Computed properties of TaNb2SiC4 (P3m1)

The starting structure is that of SiC (P6_3mc), with 1/2 of the Si replaced by Nb and 1/4 of the Si replaced by Ta in one ordered arrangement.

Structure relaxed by r2SCAN in the program VASP. Also run on that structure: the hybrid HSE06 (VASP) and RPA@r2SCAN (VASP). Relaxed separately: PBEsol (Quantum ESPRESSO).

Computing times, on virtual CPUs of a shared Intel Xeon server
Method | k-points | One run
r2SCAN (VASP) | 14×14×4 | not given
r2SCAN (GPAW) | 14×14×4 | 3.2 min on 8 CPUs
PBEsol (Quantum ESPRESSO) | 14×14×4 | not given
MGGAC (VASP) | 14×14×4 | not given
rSCAN (VASP) | 14×14×4 | not given
HSE06 (VASP) | 12×12×4 | not given
RPA@r2SCAN (VASP) | n/a | not given
One run is the wall time to compute the 8-atom cell from scratch, at fixed geometry with those k-points, plus any analysis of its bands, orbitals and charges, which differs between methods. HSE06 (VASP) takes its exact exchange from every second k-point along each axis. The RPA's time for a cell covers about twenty starts of its program, on the primitive cell and several k-meshes, which count as one run.

The formation energy's elemental references include diamond-cubic C. The RPA's numerical error is about 5 meV per atom in a crystal with a clear gap and 15 in one without, or at times three times that, so it doesn't resolve smaller differences. HSE06 tends to make a metal's bands too wide and its moments too large, so a GGA is often nearer to measurement. The density of states is a broadened average over interpolated bands, and can be 20% or more from the value at the Fermi level itself.

The crystal is trigonal, P3m1 (No. 156), with a = 3.297 Å, c = 11.227 Å. Its sites are C 1c (2/3, 1/3, 0.7365), 1b (1/3, 2/3, 0.2554), 1a (0, 0, 0.5165), 1a (0, 0, 0.9991); Si 1a (0, 0, 0.6882); Nb 1c (2/3, 1/3, 0.9313), 1b (1/3, 2/3, 0.4391); Ta 1a (0, 0, 0.1859).

At 0 K, the machine-learned potential PET-OMAD-S finds no imaginary vibration in a supercell of 32 atoms.

Property | Method and value
Formation energy (eV/atom) | r2SCAN gives −0.060, PBEsol gives 0.074, RPA@r2SCAN gives 0.064
Volume per atom (Å³) | r2SCAN gives 13.21, PBEsol gives 13.00
Density of states at E_F (states/eV per atom) | r2SCAN gives 0.49, HSE06 gives 0.39, PBEsol gives 0.49

It has no band gap in r2SCAN, and the states at the Fermi level are mainly Nb d and Ta d. It has none in HSE06 either.